Ga4BN4P (R3m)

Ga4BN4P was built from Ga4AlN4P (R3m; itself made from GaN by substitution) by replacing Al by B.

Structure relaxed by PBEsol in the program VASP. Relaxed separately: the machine-learned potential PET-OMAD-S.

Computing times, on virtual CPUs of a shared server
Method | k-points | One run
PBEsol (VASP) | 10×10×10 | 4 min on 2 CPUs
PET-OMAD-S | n/a | under 1 s on 1 CPU
One run is the wall time to compute the 10-atom cell from scratch, at fixed geometry with those k-points, plus any analysis of its bands, orbitals and charges, which differs between methods.

A machine-learned potential finds that this structure, once disturbed, distorts and gains at least 156 meV per atom. The density of states is a broadened average over interpolated bands, and can be 20% or more from the value at the Fermi level itself. In a related crystal, the density of states at E_F still moved on a denser k-mesh. The formation energy's elemental references include orthorhombic P.

data_Ga4BN4P
_symmetry_space_group_name_H-M 'R3m'
_symmetry_Int_Tables_number 160
_cell_length_a 3.178
_cell_length_b 3.178
_cell_length_c 40.022
_cell_angle_alpha 90
_cell_angle_beta 90
_cell_angle_gamma 120
loop_
_atom_site_label
_atom_site_fract_x
_atom_site_fract_y
_atom_site_fract_z
N1 0 0 0.7511
N2 0 0 0.1499
N3 0 0 0.5483
N4 0 0 0.9466
B1 0 0 0.4065
P1 0 0 0.3581
Ga1 0 0 0.9945
Ga2 0 0 0.8001
Ga3 0 0 0.1983
Ga4 0 0 0.5966

Property | Method and value
Formation energy (eV/atom) | PBEsol gives −0.209, PET-OMAD-S gives −0.230
Volume per atom (Å³) | PBEsol gives 11.67, PET-OMAD-S gives 11.59
Bulk modulus (GPa) | PET-OMAD-S gives 165
Density of states at E_F (states/eV per atom) | PBEsol gives 0.07

It has no band gap in PBEsol.

At 0 K, PET-OMAD-S finds it unstable, with imaginary vibration in a supercell of 40 atoms (down to 262i cm⁻¹).